Relaxed structures: Ga5P4As

Films of Ga5P4As with (100) faces were cut to different thicknesses. Each has the bulk's composition, and bare surfaces. Indices refer to the conventional cell of the ordered crystal (Imm2). On the cubic axes of the simpler crystal in which P and As aren't told apart, (100) is of the type {110}. The in-plane lattice was held at the bulk's, and all atoms relaxed.

The (100) surface of Ga5P4As (Imm2), 3.9 Å film, relaxed in PBE (Quantum ESPRESSO):
20
Lattice="5.5474 0 0 0 19.6313 0 0 0 14.964" pbc="T T F"
As 1.592 9.816 6.073
P 1.597 5.844 6.301
P 1.597 13.787 6.301
P 1.592 1.95 6.388
P 1.592 17.682 6.388
Ga 2.578 7.817 7.116
Ga 2.578 11.815 7.116
Ga 2.567 3.915 7.225
Ga 2.567 15.716 7.225
Ga 2.543 0 7.3
Ga 5.341 5.901 7.739
Ga 5.317 9.816 7.664
Ga 5.341 13.731 7.739
Ga 5.352 1.999 7.848
Ga 5.352 17.632 7.848
P 4.365 7.866 8.576
P 4.365 11.765 8.576
P 4.37 3.971 8.663
P 4.37 15.66 8.663
As 4.366 0 8.891

The (100) surface of Ga5P4As (Imm2), 5.9 Å film, relaxed in PBE (Quantum ESPRESSO):
30
Lattice="5.5474 0 0 0 19.6313 0 0 0 16.928" pbc="T T F"
As 1.353 9.816 6.19
P 1.37 1.988 6.296
P 1.388 5.858 6.32
P 1.388 13.774 6.32
P 1.37 17.644 6.296
Ga 2.507 0 6.819
Ga 2.585 3.914 6.861
Ga 2.589 7.802 6.854
Ga 2.589 11.829 6.854
Ga 2.585 15.718 6.861
As 4.356 0 8.464
Ga 0.264 2.027 8.464
P 4.354 3.942 8.464
Ga 0.233 5.887 8.464
P 4.352 7.838 8.464
Ga 0.195 9.816 8.464
P 4.352 11.793 8.464
Ga 0.233 13.744 8.464
P 4.354 15.689 8.464
Ga 0.264 17.604 8.464
Ga 2.507 0 10.109
Ga 2.585 3.914 10.067
Ga 2.589 7.802 10.074
Ga 2.589 11.829 10.074
Ga 2.585 15.718 10.067
P 1.37 1.988 10.632
P 1.388 5.858 10.608
P 1.388 13.774 10.608
P 1.37 17.644 10.632
As 1.353 9.816 10.738

The (100) surface of Ga5P4As (Imm2), 7.9 Å film, relaxed in PBE (Quantum ESPRESSO):
40
Lattice="5.5474 0 0 0 19.6313 0 0 0 18.892" pbc="T T F"
As 1.363 9.816 6.136
P 1.364 1.987 6.305
P 1.385 5.847 6.311
P 1.385 13.784 6.311
P 1.364 17.645 6.305
Ga 2.457 0 6.924
Ga 2.528 7.8 6.935
Ga 2.528 11.831 6.935
Ga 2.538 3.91 6.967
Ga 2.538 15.722 6.967
Ga 0.079 9.816 8.288
Ga 0.166 2.021 8.375
Ga 0.141 5.888 8.352
Ga 0.141 13.743 8.352
Ga 0.166 17.611 8.375
As 4.287 0 8.529
P 4.296 3.943 8.523
P 4.291 7.834 8.489
P 4.291 11.798 8.489
P 4.296 15.688 8.523
P 1.517 1.982 10.403
P 1.522 5.872 10.369
As 1.513 9.816 10.363
P 1.522 13.759 10.369
P 1.517 17.649 10.403
Ga 2.915 3.927 10.54
Ga 2.94 7.795 10.517
Ga 2.94 11.836 10.517
Ga 2.915 15.704 10.54
Ga 2.853 0 10.604
Ga 5.312 5.906 11.925
Ga 5.312 13.725 11.925
Ga 5.301 2.015 11.957
Ga 5.231 9.816 11.968
Ga 5.301 17.616 11.957
P 4.159 3.968 12.581
P 4.138 7.829 12.587
P 4.138 11.802 12.587
P 4.159 15.663 12.581
As 4.137 0 12.756
